Orthorhombic FeNi7B4 from first principles

The starting structure is that of Ni2B (I4/mcm), with 1/8 of the Ni replaced by Fe in one ordered arrangement.

We optimised the atoms and lattice with plane-wave PBEsol in our DFT code, keeping the symmetry. For comparison we relaxed it with the hybrid HSE06 (our DFT code) and the machine-learned potential PET-OMat-S.

Computing times, on virtual CPUs of a shared AMD EPYC server
Method | k-points | One run
PBEsol (our DFT code) | 8×8×4 | 2.2 min on 1 CPU
r2SCAN (GPAW) | 8×8×4 | not given
OFR2 (VASP) | 8×8×4 | not given
HSE12 (our DFT code) | 8×8×4 | 2.4 min on 16 CPUs
HSE06 (our DFT code) | 8×8×4 | 2.3 min on 16 CPUs
PET-OMat-S | n/a | under 1 s on 1 CPU
PBEsol+DMFT (w2dynamics) | 10×10×6 | not given
One run is the wall time to compute the 12-atom cell from scratch, at fixed geometry with those k-points, plus any analysis of its bands, orbitals and charges, which differs between methods. DMFT's k-points and times are for primitive cells, which can have fewer atoms, and one run covers its bands and all the iterations of its loop.

HSE06 tends to make a metal's bands too wide and its moments too large, so a GGA is often nearer to measurement. The density of states is a broadened average over interpolated bands, and can be 20% or more from the value at the Fermi level itself. Bulk FeNi7B4 was computed with parallel spins. At its relaxed geometry under PBEsol, the lower of two antiparallel starts ends within 15 meV per magnetic atom, so the true order is left open.

The crystal is orthorhombic, Cmm2 (No. 35), with a = 4.191 Å, b = 6.993 Å, c = 6.970 Å. Its sites are B 4c (1/4, 1/4, 0.000), 4c (1/4, 1/4, 0.499); Fe 2b (0, 1/2, 0.918); Ni 4e (0, 0.331, 0.251), 2a (0, 0, 0.081), 2a (0, 0, 0.419), 4e (0, 0.168, 0.749), 2b (0, 1/2, 0.585).

At 0 K, PBEsol finds no imaginary vibration at the zone centre.

Property | Method and value
Formation energy (eV/atom) | PBEsol gives −0.335, PET-OMat-S gives −0.266
Spin moment per atom (μB) | PBEsol gives 0.15, HSE06 gives 0.39
Volume per atom (Å³) | PBEsol gives 8.51, PET-OMat-S gives 8.77
Bulk modulus (GPa) | PBEsol gives 275, PET-OMat-S gives 249
Density of states within 0.4 eV of E_F (states/eV per atom) | PBEsol gives 0.70, HSE06 gives 0.24
Shear modulus (GPa) | PBEsol gives 115, PET-OMat-S gives 95

It has no band gap in PBEsol, and the states at the Fermi level are mainly Ni d and Fe d. It has none in HSE12 or HSE06 either. Dynamical mean-field theory (PBEsol+DMFT in w2dynamics; U = 6.6 eV and J = 0.82 eV on Fe d; U = 8.5 eV and J = 0.93 eV on Ni d) describes the paramagnet at 600 K. Such results depend on U and J. The paramagnet is a Fermi liquid. It has a mass enhancement of 1.7 and unscreened d moments of up to 1.0 μB.